Relaxed structures: Mg3Ga2Al

Films of Mg3Ga2Al with (010) faces were cut to different thicknesses. Each has the bulk's composition, and bare surfaces. Indices refer to the conventional cell of the ordered crystal (Ibam). On the tetragonal axes of the simpler crystal in which Mg and Al aren't told apart, (010) is of the type {001}. The in-plane lattice was held at the bulk's, and all atoms relaxed.

Mg3Ga2Al (Ibam), relaxed in PBEsol:
{"group": "Ibam", "cell": {"a": 5.673, "b": 14.171, "c": 5.847}, "sites": [["Al", "4b", 0, 0.5, 0.25], ["Ga", "8j", 0.2303, 0.3716, 0], ["Mg", "4a", 0, 0, 0.25], ["Mg", "8j", 0.238, 0.1787, 0]]}

The (010) surface of Mg3Ga2Al (Ibam), 7.1 Å film, relaxed in r2SCAN:
12
Lattice="5.8343 0 0 0 5.7329 0 0 0 18.0647" pbc="T T F"
Mg 0 1.393 6.696
Mg 2.917 4.34 6.696
Ga 2.917 1.377 7.067
Ga 0 4.356 7.067
Al 1.459 0 9.032
Al 4.376 0 9.032
Mg 1.459 2.866 9.032
Mg 4.376 2.866 9.032
Ga 0 1.377 10.997
Ga 2.917 4.356 10.997
Mg 2.917 1.393 11.368
Mg 0 4.34 11.368

The (010) surface of Mg3Ga2Al (Ibam), 7.1 Å film, relaxed in PBEsol:
12
Lattice="5.8461 0 0 0 5.6732 0 0 0 18.0647" pbc="T T F"
Mg 0 1.407 6.667
Mg 2.923 4.266 6.667
Ga 2.923 1.35 7.067
Ga 0 4.323 7.067
Al 1.462 0 9.032
Al 4.385 0 9.032
Mg 1.462 2.837 9.032
Mg 4.385 2.837 9.032
Ga 0 1.35 10.997
Ga 2.923 4.323 10.997
Mg 2.923 1.407 11.397
Mg 0 4.266 11.397

The (010) surface of Mg3Ga2Al (Ibam), 14.2 Å film, relaxed in r2SCAN:
24
Lattice="5.8343 0 0 0 5.7329 0 0 0 25.1506" pbc="T T F"
Mg 0 1.402 6.729
Mg 2.917 4.331 6.729
Ga 2.917 1.364 7.121
Ga 0 4.369 7.121
Al 1.459 0 9.075
Al 4.376 0 9.075
Mg 1.459 2.866 9.064
Mg 4.376 2.866 9.064
Ga 0 1.342 10.878
Ga 2.917 4.391 10.878
Mg 2.917 1.47 11.545
Mg 0 4.263 11.545
Mg 0 1.397 13.605
Mg 2.917 4.336 13.605
Ga 2.917 1.525 14.272
Ga 0 4.208 14.272
Mg 1.459 0 16.086
Mg 4.376 0 16.086
Al 1.459 2.866 16.076
Al 4.376 2.866 16.076
Ga 0 1.502 18.03
Ga 2.917 4.231 18.03
Mg 2.917 1.465 18.422
Mg 0 4.268 18.422

The (010) surface of Mg3Ga2Al (Ibam), 14.2 Å film, relaxed in PBEsol:
24
Lattice="5.8461 0 0 0 5.6732 0 0 0 25.1506" pbc="T T F"
Mg 0 1.432 6.665
Mg 2.923 4.241 6.665
Ga 2.923 1.327 7.083
Ga 0 4.346 7.083
Al 1.462 0 9.036
Al 4.385 0 9.036
Mg 1.462 2.837 9.042
Mg 4.385 2.837 9.042
Ga 0 1.311 10.863
Ga 2.923 4.362 10.863
Mg 2.923 1.482 11.559
Mg 0 4.191 11.559
Mg 0 1.354 13.592
Mg 2.923 4.319 13.592
Ga 2.923 1.525 14.288
Ga 0 4.148 14.288
Mg 1.462 0 16.109
Mg 4.385 0 16.109
Al 1.462 2.837 16.114
Al 4.385 2.837 16.114
Ga 0 1.509 18.068
Ga 2.923 4.164 18.068
Mg 2.923 1.405 18.486
Mg 0 4.268 18.486

The (010) surface of Mg3Ga2Al (Ibam), 21.3 Å film, relaxed in r2SCAN:
36
Lattice="5.8343 0 0 0 5.7329 0 0 0 32.2366" pbc="T T F"
Mg 0 1.397 6.738
Mg 2.917 4.336 6.738
Ga 2.917 1.379 7.127
Ga 0 4.354 7.127
Al 1.459 0 9.081
Al 4.376 0 9.081
Mg 1.459 2.866 9.081
Mg 4.376 2.866 9.081
Ga 0 1.332 10.896
Ga 2.917 4.4 10.896
Mg 2.917 1.476 11.576
Mg 0 4.257 11.576
Mg 0 1.39 13.616
Mg 2.917 4.343 13.616
Ga 2.917 1.529 14.313
Ga 0 4.204 14.313
Mg 1.459 0 16.118
Mg 4.376 0 16.118
Al 1.459 2.866 16.118
Al 4.376 2.866 16.118
Ga 0 1.529 17.924
Ga 2.917 4.204 17.924
Mg 2.917 1.39 18.62
Mg 0 4.343 18.62
Mg 0 1.476 20.661
Mg 2.917 4.257 20.661
Ga 2.917 1.332 21.341
Ga 0 4.4 21.341
Al 1.459 0 23.156
Al 4.376 0 23.156
Mg 1.459 2.866 23.156
Mg 4.376 2.866 23.156
Ga 0 1.379 25.11
Ga 2.917 4.354 25.11
Mg 2.917 1.397 25.499
Mg 0 4.336 25.499

The (010) surface of Mg3Ga2Al (Ibam), 21.3 Å film, relaxed in PBEsol:
36
Lattice="5.8461 0 0 0 5.6732 0 0 0 32.2366" pbc="T T F"
Mg 0 1.417 6.655
Mg 2.923 4.257 6.655
Ga 2.923 1.353 7.071
Ga 0 4.32 7.071
Al 1.462 0 9.015
Al 4.385 0 9.015
Mg 1.462 2.837 9.036
Mg 4.385 2.837 9.036
Ga 0 1.297 10.853
Ga 2.923 4.377 10.853
Mg 2.923 1.488 11.555
Mg 0 4.185 11.555
Mg 0 1.342 13.576
Mg 2.923 4.331 13.576
Ga 2.923 1.534 14.295
Ga 0 4.139 14.295
Mg 1.462 0 16.118
Mg 4.385 0 16.118
Al 1.462 2.837 16.118
Al 4.385 2.837 16.118
Ga 0 1.534 17.942
Ga 2.923 4.139 17.942
Mg 2.923 1.342 18.66
Mg 0 4.331 18.66
Mg 0 1.488 20.681
Mg 2.923 4.185 20.681
Ga 2.923 1.297 21.384
Ga 0 4.377 21.384
Al 1.462 0 23.222
Al 4.385 0 23.222
Mg 1.462 2.837 23.2
Mg 4.385 2.837 23.2
Ga 0 1.353 25.165
Ga 2.923 4.32 25.165
Mg 2.923 1.417 25.582
Mg 0 4.257 25.582
